Relaxed structures: ZrV6Mn2

In ZrV6Mn2, a fraction x of the Mn atoms was replaced by Fe. Every composition used one cell of 9 atoms with 2 of these sites, and the atoms and the lattice relaxed.

ZrV6MnFe (Cm), relaxed in PBEsol:
{"group": "Cm", "cell": {"a": 9.502, "b": 2.931, "c": 8.999, "beta": 109.96}, "sites": [["Fe", "2a", 0.1741, 0.5, 0.2383], ["Mn", "2a", 0.3252, 0, 0.7622], ["V", "2a", 0.0025, 0, 0.3359], ["V", "2a", 0.1672, 0.5, 0.5579], ["V", "2a", 0.177, 0.5, 0.8758], ["V", "2a", 0.3277, 0, 0.1247], ["V", "2a", 0.3307, 0, 0.4415], ["V", "2a", 0.4935, 0.5, 0.6638], ["Zr", "2a", 0.002, 0, 0]]}

ZrV6Fe2 (C2/m), relaxed in PBEsol:
{"group": "C2/m", "cell": {"a": 9.47, "b": 2.939, "c": 8.952, "beta": 109.84}, "sites": [["Fe", "4i", 0.1728, 0.5, 0.2366], ["V", "4i", 0.0015, 0, 0.3368], ["V", "4i", 0.1681, 0.5, 0.5562], ["V", "4i", 0.1743, 0.5, 0.8765], ["Zr", "2a", 0, 0, 0]]}
